Relaxed structures: Ca2Pd3Si

Biaxial strain was applied to Ca2Pd3Si in the (11-20) plane. Positive strain is tensile. Indices refer to the conventional cell of the ordered crystal (R-3m). The atoms and the rest of the lattice relaxed, so that the only stress is the imposed one.

Ca2Pd3Si (R-3m), relaxed in optPBE-vdW (VASP):
{"group": "R-3m", "cell": {"a": 5.655, "c": 12.168}, "sites": [["Ca", "6c", 0, 0, 0.3715], ["Pd", "9d", 0, 0.5, 0.5], ["Si", "3a", 0, 0, 0]]}

Ca2Pd3Si (R-3m), relaxed in optB88-vdW (SIESTA):
{"group": "R-3m", "cell": {"a": 5.618, "c": 12.194}, "sites": [["Ca", "6c", 0, 0, 0.3718], ["Pd", "9d", 0, 0.5, 0.5], ["Si", "3a", 0, 0, 0]]}

Ca2Pd3Si (R-3m), -1% biaxial strain in the (11-20) plane, relaxed in r2SCAN (our DFT code):
{"group": "C2/m", "cell": {"a": 8.567, "b": 5.643, "c": 5.102, "beta": 119.2}, "sites": [["Ca", "4i", 0.1291, 0.5, 0.3725], ["Pd", "2c", 0, 0, 0.5], ["Pd", "4e", 0.25, 0.25, 0], ["Si", "2a", 0, 0, 0]]}

Ca2Pd3Si (R-3m), -1% biaxial strain in the (11-20) plane, relaxed in PBEsol (our DFT code):
{"group": "C2/m", "cell": {"a": 8.511, "b": 5.593, "c": 5.066, "beta": 119.32}, "sites": [["Ca", "4i", 0.1282, 0.5, 0.3732], ["Pd", "2c", 0, 0, 0.5], ["Pd", "4e", 0.25, 0.25, 0], ["Si", "2a", 0, 0, 0]]}

Ca2Pd3Si (R-3m), -1% biaxial strain in the (11-20) plane, relaxed in optPBE-vdW (VASP):
{"group": "C2/m", "cell": {"a": 8.656, "b": 5.699, "c": 5.154, "beta": 119.24}, "sites": [["Ca", "4i", 0.129, 0.5, 0.3727], ["Pd", "2c", 0, 0, 0.5], ["Pd", "4e", 0.25, 0.25, 0], ["Si", "2a", 0, 0, 0]]}

Ca2Pd3Si (R-3m), -1% biaxial strain in the (11-20) plane, relaxed in HSE06 (our DFT code):
{"group": "C2/m", "cell": {"a": 8.558, "b": 5.681, "c": 5.108, "beta": 118.79}, "sites": [["Ca", "4i", 0.1301, 0.5, 0.3717], ["Pd", "2c", 0, 0, 0.5], ["Pd", "4e", 0.25, 0.25, 0], ["Si", "2a", 0, 0, 0]]}

Ca2Pd3Si (R-3m), -1% biaxial strain in the (11-20) plane, relaxed in optB88-vdW (SIESTA):
{"group": "C2/m", "cell": {"a": 8.665, "b": 5.661, "c": 5.148, "beta": 119.66}, "sites": [["Ca", "4i", 0.1286, 0.5, 0.3728], ["Pd", "2c", 0, 0, 0.5], ["Pd", "4e", 0.25, 0.25, 0], ["Si", "2a", 0, 0, 0]]}

Ca2Pd3Si (R-3m), +1% biaxial strain in the (11-20) plane, relaxed in r2SCAN (our DFT code):
{"group": "C2/m", "cell": {"a": 8.74, "b": 5.562, "c": 5.206, "beta": 119.2}, "sites": [["Ca", "4i", 0.1281, 0.5, 0.3702], ["Pd", "2c", 0, 0, 0.5], ["Pd", "4e", 0.25, 0.25, 0], ["Si", "2a", 0, 0, 0]]}

Ca2Pd3Si (R-3m), +1% biaxial strain in the (11-20) plane, relaxed in PBEsol (our DFT code):
{"group": "C2/m", "cell": {"a": 8.683, "b": 5.515, "c": 5.168, "beta": 119.32}, "sites": [["Ca", "4i", 0.1274, 0.5, 0.3711], ["Pd", "2c", 0, 0, 0.5], ["Pd", "4e", 0.25, 0.25, 0], ["Si", "2a", 0, 0, 0]]}

Ca2Pd3Si (R-3m), +1% biaxial strain in the (11-20) plane, relaxed in optPBE-vdW (VASP):
{"group": "C2/m", "cell": {"a": 8.831, "b": 5.615, "c": 5.259, "beta": 119.24}, "sites": [["Ca", "4i", 0.1279, 0.5, 0.3702], ["Pd", "2c", 0, 0, 0.5], ["Pd", "4e", 0.25, 0.25, 0], ["Si", "2a", 0, 0, 0]]}

Ca2Pd3Si (R-3m), +1% biaxial strain in the (11-20) plane, relaxed in HSE06 (our DFT code):
{"group": "C2/m", "cell": {"a": 8.731, "b": 5.597, "c": 5.212, "beta": 118.79}, "sites": [["Ca", "4i", 0.129, 0.5, 0.369], ["Pd", "2c", 0, 0, 0.5], ["Pd", "4e", 0.25, 0.25, 0], ["Si", "2a", 0, 0, 0]]}

Ca2Pd3Si (R-3m), +1% biaxial strain in the (11-20) plane, relaxed in optB88-vdW (SIESTA):
{"group": "C2/m", "cell": {"a": 8.84, "b": 5.577, "c": 5.252, "beta": 119.66}, "sites": [["Ca", "4i", 0.1276, 0.5, 0.3707], ["Pd", "2c", 0, 0, 0.5], ["Pd", "4e", 0.25, 0.25, 0], ["Si", "2a", 0, 0, 0]]}

Ca2Pd3Si (R-3m), +2% biaxial strain in the (11-20) plane, relaxed in r2SCAN (our DFT code):
{"group": "C2/m", "cell": {"a": 8.827, "b": 5.524, "c": 5.257, "beta": 119.2}, "sites": [["Ca", "4i", 0.1275, 0.5, 0.3688], ["Pd", "2c", 0, 0, 0.5], ["Pd", "4e", 0.25, 0.25, 0], ["Si", "2a", 0, 0, 0]]}

Ca2Pd3Si (R-3m), +2% biaxial strain in the (11-20) plane, relaxed in PBEsol (our DFT code):
{"group": "C2/m", "cell": {"a": 8.769, "b": 5.48, "c": 5.219, "beta": 119.32}, "sites": [["Ca", "4i", 0.1268, 0.5, 0.3698], ["Pd", "2c", 0, 0, 0.5], ["Pd", "4e", 0.25, 0.25, 0], ["Si", "2a", 0, 0, 0]]}

Ca2Pd3Si (R-3m), +2% biaxial strain in the (11-20) plane, relaxed in optPBE-vdW (VASP):
{"group": "C2/m", "cell": {"a": 8.918, "b": 5.578, "c": 5.311, "beta": 119.24}, "sites": [["Ca", "4i", 0.1272, 0.5, 0.3688], ["Pd", "2c", 0, 0, 0.5], ["Pd", "4e", 0.25, 0.25, 0], ["Si", "2a", 0, 0, 0]]}

Ca2Pd3Si (R-3m), +2% biaxial strain in the (11-20) plane, relaxed in HISS (our DFT code):
{"group": "C2/m", "cell": {"a": 8.786, "b": 5.571, "c": 5.254, "beta": 118.46}, "sites": [["Ca", "4i", 0.1289, 0.5, 0.3664], ["Pd", "2c", 0, 0, 0.5], ["Pd", "4e", 0.25, 0.25, 0], ["Si", "2a", 0, 0, 0]]}

Ca2Pd3Si (R-3m), +2% biaxial strain in the (11-20) plane, relaxed in HSE06 (our DFT code):
{"group": "C2/m", "cell": {"a": 8.818, "b": 5.56, "c": 5.263, "beta": 118.79}, "sites": [["Ca", "4i", 0.1283, 0.5, 0.3674], ["Pd", "2c", 0, 0, 0.5], ["Pd", "4e", 0.25, 0.25, 0], ["Si", "2a", 0, 0, 0]]}

Ca2Pd3Si (R-3m), +2% biaxial strain in the (11-20) plane, relaxed in optB88-vdW (SIESTA):
{"group": "C2/m", "cell": {"a": 8.927, "b": 5.54, "c": 5.304, "beta": 119.66}, "sites": [["Ca", "4i", 0.127, 0.5, 0.3693], ["Pd", "2c", 0, 0, 0.5], ["Pd", "4e", 0.25, 0.25, 0], ["Si", "2a", 0, 0, 0]]}

Ca2Pd3Si (R-3m), +2% biaxial strain in the (11-20) plane, other dimensions held, relaxed in r2SCAN (our DFT code):
{"group": "C2/m", "cell": {"a": 8.827, "b": 5.601, "c": 5.257, "beta": 119.2}, "sites": [["Ca", "4i", 0.1284, 0.5, 0.3692], ["Pd", "2c", 0, 0, 0.5], ["Pd", "4e", 0.25, 0.25, 0], ["Si", "2a", 0, 0, 0]]}

Ca2Pd3Si (R-3m), +2% biaxial strain in the (11-20) plane, other dimensions held, relaxed in PBEsol (our DFT code):
{"group": "C2/m", "cell": {"a": 8.769, "b": 5.553, "c": 5.219, "beta": 119.32}, "sites": [["Ca", "4i", 0.1277, 0.5, 0.3702], ["Pd", "2c", 0, 0, 0.5], ["Pd", "4e", 0.25, 0.25, 0], ["Si", "2a", 0, 0, 0]]}

Ca2Pd3Si (R-3m), +2% biaxial strain in the (11-20) plane, other dimensions held, relaxed in optPBE-vdW (VASP):
{"group": "C2/m", "cell": {"a": 8.918, "b": 5.655, "c": 5.311, "beta": 119.24}, "sites": [["Ca", "4i", 0.1282, 0.5, 0.3694], ["Pd", "2c", 0, 0, 0.5], ["Pd", "4e", 0.25, 0.25, 0], ["Si", "2a", 0, 0, 0]]}

Ca2Pd3Si (R-3m), +2% biaxial strain in the (11-20) plane, other dimensions held, relaxed in HSE06 (our DFT code):
{"group": "C2/m", "cell": {"a": 8.818, "b": 5.637, "c": 5.263, "beta": 118.79}, "sites": [["Ca", "4i", 0.1294, 0.5, 0.368], ["Pd", "2c", 0, 0, 0.5], ["Pd", "4e", 0.25, 0.25, 0], ["Si", "2a", 0, 0, 0]]}

Ca2Pd3Si (R-3m), +2% biaxial strain in the (11-20) plane, other dimensions held, relaxed in optB88-vdW (SIESTA):
{"group": "C2/m", "cell": {"a": 8.927, "b": 5.618, "c": 5.304, "beta": 119.66}, "sites": [["Ca", "4i", 0.128, 0.5, 0.3698], ["Pd", "2c", 0, 0, 0.5], ["Pd", "4e", 0.25, 0.25, 0], ["Si", "2a", 0, 0, 0]]}
